Relaxed structures: Ga3B2NAs4

In Ga3B2NAs4, every Ga atom was replaced by Al or In. Each began in the structure of Ga3B2NAs4, and the atoms and the lattice relaxed within its symmetry.

Ga3B2NAs4 (R3m), relaxed in PBEsol (our DFT code):
{"group": "R3m", "cell": {"a": 3.575, "c": 44.775}, "sites": [["As", "3a", 0, 0, 0.0489], ["As", "3a", 0, 0, 0.2438], ["As", "3a", 0, 0, 0.6551], ["As", "3a", 0, 0, 0.8499], ["B", "3a", 0, 0, 0.003], ["B", "3a", 0, 0, 0.1977], ["Ga", "3a", 0, 0, 0.4064], ["Ga", "3a", 0, 0, 0.6009], ["Ga", "3a", 0, 0, 0.7948], ["N", "3a", 0, 0, 0.4496]]}

Ga3B2NAs4 (R3m), relaxed in SOGGA (VASP):
{"group": "R3m", "cell": {"a": 3.564, "c": 44.724}, "sites": [["As", "3a", 0, 0, 0.0489], ["As", "3a", 0, 0, 0.2437], ["As", "3a", 0, 0, 0.6551], ["As", "3a", 0, 0, 0.8498], ["B", "3a", 0, 0, 0.0029], ["B", "3a", 0, 0, 0.1975], ["Ga", "3a", 0, 0, 0.4066], ["Ga", "3a", 0, 0, 0.601], ["Ga", "3a", 0, 0, 0.7947], ["N", "3a", 0, 0, 0.4497]]}

Ga3B2NAs4 (R3m), relaxed in HSE06 (our DFT code):
{"group": "R3m", "cell": {"a": 3.588, "c": 44.749}, "sites": [["As", "3a", 0, 0, 0.0491], ["As", "3a", 0, 0, 0.2439], ["As", "3a", 0, 0, 0.6551], ["As", "3a", 0, 0, 0.85], ["B", "3a", 0, 0, 0.003], ["B", "3a", 0, 0, 0.1977], ["Ga", "3a", 0, 0, 0.4061], ["Ga", "3a", 0, 0, 0.6007], ["Ga", "3a", 0, 0, 0.7949], ["N", "3a", 0, 0, 0.4495]]}

Ga3B2NAs4 (R3m), relaxed in HISS (our DFT code):
{"group": "R3m", "cell": {"a": 3.567, "c": 44.44}, "sites": [["As", "3a", 0, 0, 0.1501], ["As", "3a", 0, 0, 0.345], ["As", "3a", 0, 0, 0.756], ["As", "3a", 0, 0, 0.9508], ["B", "3a", 0, 0, 0.8023], ["B", "3a", 0, 0, 0.997], ["Ga", "3a", 0, 0, 0.205], ["Ga", "3a", 0, 0, 0.3994], ["Ga", "3a", 0, 0, 0.594], ["N", "3a", 0, 0, 0.5506]]}

Al3B2NAs4 (R3m), relaxed in PBEsol (our DFT code):
{"group": "R3m", "cell": {"a": 3.537, "c": 45.011}, "sites": [["Al", "3a", 0, 0, 0.2061], ["Al", "3a", 0, 0, 0.399], ["Al", "3a", 0, 0, 0.592], ["As", "3a", 0, 0, 0.1512], ["As", "3a", 0, 0, 0.3442], ["As", "3a", 0, 0, 0.7573], ["As", "3a", 0, 0, 0.9505], ["B", "3a", 0, 0, 0.8033], ["B", "3a", 0, 0, 0.9963], ["N", "3a", 0, 0, 0.55]]}

Al3B2NAs4 (R3m), relaxed in SOGGA (VASP):
{"group": "R3m", "cell": {"a": 3.515, "c": 45.169}, "sites": [["Al", "3a", 0, 0, 0.4085], ["Al", "3a", 0, 0, 0.6013], ["Al", "3a", 0, 0, 0.7938], ["As", "3a", 0, 0, 0.0493], ["As", "3a", 0, 0, 0.2423], ["As", "3a", 0, 0, 0.6559], ["As", "3a", 0, 0, 0.8486], ["B", "3a", 0, 0, 0.0037], ["B", "3a", 0, 0, 0.1964], ["N", "3a", 0, 0, 0.4503]]}

Al3B2NAs4 (R3m), relaxed in HSE06 (our DFT code):
{"group": "R3m", "cell": {"a": 3.557, "c": 44.787}, "sites": [["Al", "3a", 0, 0, 0.2059], ["Al", "3a", 0, 0, 0.3994], ["Al", "3a", 0, 0, 0.5926], ["As", "3a", 0, 0, 0.151], ["As", "3a", 0, 0, 0.3444], ["As", "3a", 0, 0, 0.7568], ["As", "3a", 0, 0, 0.9502], ["B", "3a", 0, 0, 0.803], ["B", "3a", 0, 0, 0.9964], ["N", "3a", 0, 0, 0.5504]]}

Al3B2NAs4 (R3m), relaxed in HISS (our DFT code):
{"group": "R3m", "cell": {"a": 3.542, "c": 44.595}, "sites": [["Al", "3a", 0, 0, 0.4073], ["Al", "3a", 0, 0, 0.6005], ["Al", "3a", 0, 0, 0.7942], ["As", "3a", 0, 0, 0.0498], ["As", "3a", 0, 0, 0.2433], ["As", "3a", 0, 0, 0.6556], ["As", "3a", 0, 0, 0.8491], ["B", "3a", 0, 0, 0.0036], ["B", "3a", 0, 0, 0.197], ["N", "3a", 0, 0, 0.4494]]}

In3B2NAs4 (R3m), relaxed in PBEsol (our DFT code):
{"group": "R3m", "cell": {"a": 3.71, "c": 48.325}, "sites": [["As", "3a", 0, 0, 0.0448], ["As", "3a", 0, 0, 0.2411], ["As", "3a", 0, 0, 0.6563], ["As", "3a", 0, 0, 0.8521], ["B", "3a", 0, 0, 0.0026], ["B", "3a", 0, 0, 0.1986], ["In", "3a", 0, 0, 0.4059], ["In", "3a", 0, 0, 0.602], ["In", "3a", 0, 0, 0.7968], ["N", "3a", 0, 0, 0.4499]]}

In3B2NAs4 (R3m), relaxed in SOGGA (VASP):
{"group": "R3m", "cell": {"a": 3.686, "c": 48.397}, "sites": [["As", "3a", 0, 0, 0.148], ["As", "3a", 0, 0, 0.3437], ["As", "3a", 0, 0, 0.7591], ["As", "3a", 0, 0, 0.9553], ["B", "3a", 0, 0, 0.8016], ["B", "3a", 0, 0, 0.9975], ["In", "3a", 0, 0, 0.2031], ["In", "3a", 0, 0, 0.3978], ["In", "3a", 0, 0, 0.5938], ["N", "3a", 0, 0, 0.55]]}

In3B2NAs4 (R3m), relaxed in HSE06 (our DFT code):
{"group": "R3m", "cell": {"a": 3.745, "c": 47.965}, "sites": [["As", "3a", 0, 0, 0.0454], ["As", "3a", 0, 0, 0.2416], ["As", "3a", 0, 0, 0.6561], ["As", "3a", 0, 0, 0.8522], ["B", "3a", 0, 0, 0.0028], ["B", "3a", 0, 0, 0.1988], ["In", "3a", 0, 0, 0.4052], ["In", "3a", 0, 0, 0.6015], ["In", "3a", 0, 0, 0.7966], ["N", "3a", 0, 0, 0.4497]]}

In3B2NAs4 (R3m), relaxed in HISS (our DFT code):
{"group": "R3m", "cell": {"a": 3.728, "c": 47.559}, "sites": [["As", "3a", 0, 0, 0.0456], ["As", "3a", 0, 0, 0.2418], ["As", "3a", 0, 0, 0.656], ["As", "3a", 0, 0, 0.8522], ["B", "3a", 0, 0, 0.0028], ["B", "3a", 0, 0, 0.1988], ["In", "3a", 0, 0, 0.4051], ["In", "3a", 0, 0, 0.6014], ["In", "3a", 0, 0, 0.7967], ["N", "3a", 0, 0, 0.4497]]}

Al3B2NAs4 (R3m), held on the lattice of Ga3B2NAs4, relaxed in r2SCAN (our DFT code):
{"group": "R3m", "cell": {"a": 3.592, "c": 44.73}, "sites": [["Al", "3a", 0, 0, 0.206], ["Al", "3a", 0, 0, 0.3996], ["Al", "3a", 0, 0, 0.5928], ["As", "3a", 0, 0, 0.151], ["As", "3a", 0, 0, 0.3445], ["As", "3a", 0, 0, 0.7565], ["As", "3a", 0, 0, 0.9499], ["B", "3a", 0, 0, 0.8029], ["B", "3a", 0, 0, 0.9963], ["N", "3a", 0, 0, 0.5505]]}

Al3B2NAs4 (R3m), held on the lattice of Ga3B2NAs4, relaxed in PBEsol (our DFT code):
{"group": "R3m", "cell": {"a": 3.575, "c": 44.775}, "sites": [["Al", "3a", 0, 0, 0.4077], ["Al", "3a", 0, 0, 0.6007], ["Al", "3a", 0, 0, 0.7939], ["As", "3a", 0, 0, 0.0497], ["As", "3a", 0, 0, 0.243], ["As", "3a", 0, 0, 0.6557], ["As", "3a", 0, 0, 0.849], ["B", "3a", 0, 0, 0.0036], ["B", "3a", 0, 0, 0.1968], ["N", "3a", 0, 0, 0.4499]]}

Al3B2NAs4 (R3m), held on the lattice of Ga3B2NAs4, relaxed in SOGGA (VASP):
{"group": "R3m", "cell": {"a": 3.564, "c": 44.715}, "sites": [["Al", "3a", 0, 0, 0.4081], ["Al", "3a", 0, 0, 0.6009], ["Al", "3a", 0, 0, 0.7937], ["As", "3a", 0, 0, 0.0497], ["As", "3a", 0, 0, 0.2427], ["As", "3a", 0, 0, 0.6558], ["As", "3a", 0, 0, 0.8488], ["B", "3a", 0, 0, 0.0036], ["B", "3a", 0, 0, 0.1965], ["N", "3a", 0, 0, 0.4502]]}

Al3B2NAs4 (R3m), held on the lattice of Ga3B2NAs4, relaxed in HSE06 (our DFT code):
{"group": "R3m", "cell": {"a": 3.588, "c": 44.746}, "sites": [["Al", "3a", 0, 0, 0.4073], ["Al", "3a", 0, 0, 0.6004], ["Al", "3a", 0, 0, 0.794], ["As", "3a", 0, 0, 0.05], ["As", "3a", 0, 0, 0.2434], ["As", "3a", 0, 0, 0.6557], ["As", "3a", 0, 0, 0.8491], ["B", "3a", 0, 0, 0.0036], ["B", "3a", 0, 0, 0.197], ["N", "3a", 0, 0, 0.4495]]}

Al3B2NAs4 (R3m), held on the lattice of Ga3B2NAs4, relaxed in HISS (our DFT code):
{"group": "R3m", "cell": {"a": 3.567, "c": 44.445}, "sites": [["Al", "3a", 0, 0, 0.2058], ["Al", "3a", 0, 0, 0.3996], ["Al", "3a", 0, 0, 0.5928], ["As", "3a", 0, 0, 0.1509], ["As", "3a", 0, 0, 0.3444], ["As", "3a", 0, 0, 0.7566], ["As", "3a", 0, 0, 0.95], ["B", "3a", 0, 0, 0.803], ["B", "3a", 0, 0, 0.9964], ["N", "3a", 0, 0, 0.5506]]}
